Trigonal Ta2WMoCo8 from first principles

The starting structure is that of TaMoCo4 (P-3m1), with 1/2 of the Mo replaced by W in one ordered arrangement.

Method
r2SCAN: meta-GGA DFT, gave the structure
HSE06: hybrid DFT, relaxed for itself
PBEsol: plane-wave DFT, relaxed for itself

Computing times, on virtual CPUs of a shared AMD EPYC server
Method | k-points | One run
r2SCAN | 8×8×5 | 3 min on 2 CPUs
PBEsol | 8×8×5 | 1.7 min on 2 CPUs
r2SCAN+rVV10 | 8×8×5 | 3.3 min on 1 CPU
HSE06 | 8×8×5 | 4.5 min on 16 CPUs
PBEsol+DMFT (w2dynamics) | 8×8×4 | not given
One run is the wall time to compute the 12-atom cell from scratch, at fixed geometry with those k-points, plus any analysis of its bands, orbitals and charges, which differs between methods. DMFT's k-points and times are for primitive cells, which can have fewer atoms, and one run covers its bands and all the iterations of its loop.

r2SCAN tends to overstate a metal's moments. HSE06 tends to make a metal's bands too wide and its moments too large, so a GGA is often nearer to measurement. The density of states is a broadened average over interpolated bands, and can be 20% or more from the value at the Fermi level itself. The spins were started parallel, and another order may lie lower.

Structure
The crystal is trigonal (P3m1). Its primitive cell in extended XYZ format, in Å:
12
Lattice="4.7373 0 0 -2.3686 4.1026 0 0 0 7.7558" pbc="T T T"
Co 0 0 3.875
Co 0 0 7.755
Co 3.53 0.697 1.95
Co 2.369 2.709 1.95
Co 1.207 0.697 1.95
Co -1.162 3.406 5.806
Co 0 1.393 5.806
Co 1.162 3.406 5.806
Mo 2.369 1.368 4.264
Ta 2.369 1.368 7.212
Ta 0 2.735 0.541
W 0 2.735 3.498

Properties
Property | Method and value
Formation energy (eV/atom) | r2SCAN gives −0.034, PBEsol gives −0.150
Spin moment per atom (μB) | r2SCAN gives 1.18, HSE06 gives 1.57, PBEsol gives 0.06
Volume per atom (Å³) | r2SCAN gives 12.56, PBEsol gives 11.90
Bulk modulus (GPa) | r2SCAN gives 212, PBEsol gives 289
Density of states within 0.4 eV of E_F (states/eV per atom) | r2SCAN gives 1.13, HSE06 gives 0.48, PBEsol gives 1.48
Shear modulus (GPa) | r2SCAN gives 81, PBEsol gives 127

It has no band gap in r2SCAN, and the states at the Fermi level are mainly Co d. It has none in HSE06 either. The hybrid HSE12 in a DFT program has no result, as its relaxation didn't settle in 14 steps. Dynamical mean-field theory (PBEsol+DMFT in w2dynamics; U = 7.3 eV and J = 0.88 eV on Co d; U = 3.2 eV and J = 0.53 eV on Mo d) describes the paramagnet at 600 K. Such results depend on U and J. The paramagnet is a Fermi liquid. It has a mass enhancement of 1.5 and no large unscreened d moment.

Stability
At 0 K, PBEsol finds no imaginary vibration at the zone centre.